Relaxed structures: Ni6GaSi

A uniaxial stress strained Ni6GaSi along [110]. Positive strain is tensile. Indices refer to the conventional cell of the ordered crystal (P4/mmm). The atoms and the rest of the lattice relaxed, so that the only stress is the imposed one.

Ni6GaSi (P4/mmm), -1% uniaxial strain along [110], relaxed in LDA (VASP):
{"group": "Cmmm", "cell": {"a": 4.849, "b": 4.898, "c": 6.963}, "sites": [["Ga", "2a", 0, 0, 0], ["Ni", "2b", 0, 0.5, 0], ["Ni", "2c", 0, 0.5, 0.5], ["Ni", "8m", 0.25, 0.25, 0.2573], ["Si", "2d", 0, 0, 0.5]]}

Ni6GaSi (P4/mmm), +1% uniaxial strain along [110], relaxed in LDA (VASP):
{"group": "Cmmm", "cell": {"a": 4.899, "b": 4.947, "c": 6.876}, "sites": [["Ga", "2a", 0, 0, 0], ["Ni", "2b", 0, 0.5, 0], ["Ni", "2c", 0, 0.5, 0.5], ["Ni", "8m", 0.25, 0.25, 0.2575], ["Si", "2d", 0, 0, 0.5]]}

Ni6GaSi (P4/mmm), +2% uniaxial strain along [110], relaxed in LDA (VASP):
{"group": "Cmmm", "cell": {"a": 4.901, "b": 4.995, "c": 6.828}, "sites": [["Ga", "2a", 0, 0, 0], ["Ni", "2b", 0, 0.5, 0], ["Ni", "2c", 0, 0.5, 0.5], ["Ni", "8m", 0.25, 0.25, 0.2576], ["Si", "2d", 0, 0, 0.5]]}

Ni6GaSi (P4/mmm), +2% uniaxial strain along [110], other dimensions held, relaxed in LDA (VASP):
{"group": "Cmmm", "cell": {"a": 4.898, "b": 4.995, "c": 6.921}, "sites": [["Ga", "2a", 0, 0, 0], ["Ni", "2b", 0, 0.5, 0], ["Ni", "2c", 0, 0.5, 0.5], ["Ni", "8m", 0.25, 0.25, 0.2578], ["Si", "2d", 0, 0, 0.5]]}
